Relaxed structures: WMoN2

Films of WMoN2 with (100) faces were cut to different thicknesses. Each has the bulk's composition, and bare surfaces. Indices refer to the conventional cell of the ordered crystal (Pnnm). On the hexagonal axes of the simpler crystal in which Mo and W aren't told apart, (100) is of the type {10-10}. The in-plane lattice was held at the bulk's, and all atoms relaxed.

The (100) surface of WMoN2 (Pnnm), 4.9 Å film, relaxed in PBE (VASP):
8
Lattice="5.7487 0 0 0 2.8551 0 0 0 17.1171" pbc="T T F"
N 1.492 1.452 6.716
Mo 0.058 0.024 7.365
W 2.806 0.024 7.464
N 4.309 1.452 7.649
N 1.434 0.024 9.469
W 5.68 1.452 9.653
Mo 2.932 1.452 9.752
N 4.366 0.024 10.401

The (100) surface of WMoN2 (Pnnm), 7.4 Å film, relaxed in PBE (VASP):
12
Lattice="5.7487 0 0 0 2.8551 0 0 0 19.5884" pbc="T T F"
N 1.481 1.452 6.655
Mo 0.072 0.024 7.403
W 2.786 0.024 7.427
N 4.298 1.452 7.894
N 1.437 0.024 9.019
W 0.01 1.452 9.794
Mo 2.885 1.452 9.794
N 4.332 0.024 10.57
N 1.472 1.452 11.695
W 2.983 0.024 12.161
Mo 5.698 0.024 12.185
N 4.289 1.452 12.933

The (100) surface of WMoN2 (Pnnm), 9.9 Å film, relaxed in PBE (VASP):
16
Lattice="5.7487 0 0 0 2.8551 0 0 0 22.0597" pbc="T T F"
N 1.489 1.452 6.681
Mo 0.077 0.024 7.439
W 2.794 0.024 7.462
N 4.305 1.452 7.878
N 1.441 0.024 9.054
Mo 2.906 1.452 9.739
W 5.733 1.452 9.733
N 4.333 0.024 10.626
N 1.459 1.452 11.434
Mo 0.031 0.024 12.32
W 2.858 0.024 12.326
N 4.316 1.452 13.005
N 1.431 0.024 14.182
Mo 2.951 1.452 14.621
W 5.668 1.452 14.597
N 4.363 0.024 15.379
